Relaxed structures: ZrCoZnIn

In ZrCoZnIn, every Co atom was replaced by Ru or Pt. Each began in the structure of ZrCoZnIn, and the atoms and the lattice relaxed within its symmetry.

ZrCoZnIn (F-43m), relaxed in r2SCAN-L (VASP):
{"group": "F-43m", "cell": {"a": 6.394}, "sites": [["Co", "4c", 0.25, 0.25, 0.25], ["In", "4b", 0, 0, 0.5], ["Zn", "4d", 0.25, 0.25, 0.75], ["Zr", "4a", 0, 0, 0]]}

ZrRuZnIn (F-43m), relaxed in PBEsol (our DFT code):
{"group": "F-43m", "cell": {"a": 6.471}, "sites": [["In", "4b", 0, 0, 0.5], ["Ru", "4c", 0.25, 0.25, 0.25], ["Zn", "4d", 0.25, 0.25, 0.75], ["Zr", "4a", 0, 0, 0]]}

ZrRuZnIn (F-43m), relaxed in r2SCAN-L (VASP):
{"group": "F-43m", "cell": {"a": 6.542}, "sites": [["In", "4b", 0, 0, 0.5], ["Ru", "4c", 0.25, 0.25, 0.25], ["Zn", "4d", 0.25, 0.25, 0.75], ["Zr", "4a", 0, 0, 0]]}

ZrPtZnIn (F-43m), relaxed in r2SCAN-L (VASP):
{"group": "F-43m", "cell": {"a": 6.622}, "sites": [["In", "4b", 0, 0, 0.5], ["Pt", "4c", 0.25, 0.25, 0.25], ["Zn", "4d", 0.25, 0.25, 0.75], ["Zr", "4a", 0, 0, 0]]}

ZrRuZnIn (F-43m), held on the lattice of ZrCoZnIn, relaxed in r2SCAN (our DFT code):
{"group": "F-43m", "cell": {"a": 6.367}, "sites": [["In", "4b", 0, 0, 0.5], ["Ru", "4c", 0.25, 0.25, 0.25], ["Zn", "4d", 0.25, 0.25, 0.75], ["Zr", "4a", 0, 0, 0]]}

ZrRuZnIn (F-43m), held on the lattice of ZrCoZnIn, relaxed in PBEsol (our DFT code):
{"group": "F-43m", "cell": {"a": 6.327}, "sites": [["In", "4b", 0, 0, 0.5], ["Ru", "4c", 0.25, 0.25, 0.25], ["Zn", "4d", 0.25, 0.25, 0.75], ["Zr", "4a", 0, 0, 0]]}

ZrRuZnIn (F-43m), held on the lattice of ZrCoZnIn, relaxed in r2SCAN-L (VASP):
{"group": "F-43m", "cell": {"a": 6.394}, "sites": [["In", "4b", 0, 0, 0.5], ["Ru", "4c", 0.25, 0.25, 0.25], ["Zn", "4d", 0.25, 0.25, 0.75], ["Zr", "4a", 0, 0, 0]]}
